Ti8MgCd3 (C2/m)

Ti8MgCd3 was modelled from Ti2Zn (I4/mmm) by replacing Zn by Mg, then replacing 75% of the Mg by Cd in an ordered pattern.

Method
The geometry is from PBEsol (420 eV cutoff) under symmetry constraints. Values from the hybrid HSE06 and the machine-learned potential PET-MAD-S 1.6 follow a separate relaxation.

Computing times, on virtual CPUs of a shared AMD EPYC server
Method | k-points | One run
PBEsol | 5×5×4 | 48 s on 1 CPU
r2SCAN | 5×5×4 | 56 s on 1 CPU
HSE06 | 5×5×4 | 60 s on 6 CPUs
PET-MAD-S 1.6 | n/a | under 1 s on 1 CPU
One run is the wall time to compute the 12-atom cell from scratch, at fixed geometry with those k-points, plus any analysis of its bands, orbitals and charges, which differs between methods.

HSE06 tends to make a metal's bands too wide and its moments too large, so a GGA is often nearer to measurement. The density of states is a broadened average over interpolated bands, and can be 20% or more from the value at the Fermi level itself. A review of the runs doubts the density of states, as the average over energy may be far from the value at the Fermi level itself, and can even change the other way.

Structure
The crystal is monoclinic (C2/m). Its primitive cell in fractional coordinates:
a, b, c = 5.629, 5.629, 6.99 Å; α, β, γ = 101.59°, 78.41°, 89.85°
Ti 0.3385 0.6615 0.6445
Ti 0.3382 0.1613 0.6458
Ti 0.8387 0.6618 0.6458
Ti 0.8385 0.1615 0.6461
Ti 0.6618 0.8387 0.3542
Ti 0.6615 0.3385 0.3555
Ti 0.1615 0.8385 0.3539
Ti 0.1613 0.3382 0.3542
Cd 0 0 0
Cd 0 0.5 0
Cd 0.5 0 0
Mg 0.5 0.5 0

Stability
At 0 K, PBEsol finds no imaginary vibration at the zone centre. Its PBEsol energy of mixing from Ti2Mg and Ti2Cd in the I4/mmm structure is −11 meV/atom.

Properties
Property | Method and value
Formation energy (eV/atom) | PBEsol gives −0.079, HSE06 gives −0.075, PET-MAD-S 1.6 gives −0.076
Volume per atom (Å³) | PBEsol gives 17.69, HSE06 gives 18.30, PET-MAD-S 1.6 gives 18.24
Bulk modulus (GPa) | PBEsol gives 96, PET-MAD-S 1.6 gives 92
Density of states within 0.4 eV of E_F (states/eV per atom) | PBEsol gives 0.77, HSE06 gives 0.41

It has no band gap in PBEsol, and the states at the Fermi level are mainly Ti d. It has none in HSE06 either.